La4In2O (I4/mmm)

This crystal was derived from La4Ga2O (I4/mmm) by replacing Ga by In.

We optimised the atoms and lattice with plane-wave PBEsol, keeping the symmetry. For comparison we relaxed it with the hybrid HSE06.

Computing times, on virtual CPUs of a shared AMD EPYC server
Method | k-points | One run
PBEsol | 8×8×8 | 46 s on 1 CPU
r2SCAN | 8×8×8 | 77 s on 1 CPU
HSE06 | 7×7×7 | 74 s on 8 CPUs
HSE03 | 7×7×7 | 45 s on 8 CPUs
One run is the wall time to compute the 7-atom cell from scratch, at fixed geometry with those k-points, plus any analysis of its bands, orbitals and charges, which differs between methods.

The resistivity is only the part that phonons cause in a perfect, ordered crystal, by the Boltzmann equation with harmonic phonons and no thermal expansion. In tests, half of 74 compounds measured 1.1 to 2 times r2SCAN's value, or 1.2 to 2.1 times PBEsol's, in part from their defects. A quarter measured more, carbides often several times as much, and a few about a third less than was computed. Oxides are less sure: in IrO₂, both functionals give only about a quarter of a clean crystal's value. With a mean free path under about 3 nm a real metal's resistivity begins to saturate. That is left out, and may be why PBEsol puts titanium's and vanadium's about 25% high. The mean over directions is the inverse of the mean conductivity, and is near a polycrystal's value. HSE06 tends to make a metal's bands too wide and its moments too large, so a GGA is often nearer to measurement.

Property | PBEsol | HSE06
Formation energy (eV/atom) | −1.086 | −1.192
Volume per atom (Å³) | 28.74 | 30.25
Resistivity from phonons at 300 K (mean over directions), in μΩ cm | 112 | n/a
Bulk modulus (GPa) | 57 | 57

It has no band gap in PBEsol, and the states at the Fermi level are mainly La d. It has none in HSE06 or HSE03 either.

At 0 K, PBEsol finds no imaginary vibration in a supercell of 189 atoms, though HSE06 finds a vibration that is very soft or unstable.

The crystal is tetragonal (I4/mmm). Its primitive cell in fractional coordinates:
a, b, c = 4.89, 4.89, 9.096 Å; α, β, γ = 105.59°, 74.41°, 90°
O 0 0 0
In 0.3622 0.6378 0.2757
In 0.6378 0.3622 0.7243
La 0.5 0 0
La 0 0.5 0
La 0.1707 0.8293 0.6587
La 0.8293 0.1707 0.3413